Relaxed structures: Co4Cu3Al7

In Co4Cu3Al7, every Cu atom was replaced by Ni, Rh or Ag. Each began in the structure of Co4Cu3Al7, and the atoms and the lattice relaxed within its symmetry.

Co4Ag3Al7 (P3m1), held on the lattice of Co4Cu3Al7, spin-polarized, relaxed in PBE:
{"group": "P3m1", "cell": {"a": 2.749, "c": 28.246}, "sites": [["Ag", "1a", 0, 0, 0.257], ["Ag", "1c", "2/3", "1/3", 0.1728], ["Ag", "1c", "2/3", "1/3", 0.4712], ["Al", "1a", 0, 0, 0.096], ["Al", "1a", 0, 0, 0.394], ["Al", "1a", 0, 0, 0.688], ["Al", "1a", 0, 0, 0.8144], ["Al", "1c", "2/3", "1/3", 0.0185], ["Al", "1c", "2/3", "1/3", 0.6091], ["Al", "1c", "2/3", "1/3", 0.8927], ["Co", "1a", 0, 0, 0.547], ["Co", "1a", 0, 0, 0.956], ["Co", "1c", "2/3", "1/3", 0.3323], ["Co", "1c", "2/3", "1/3", 0.7511]]}
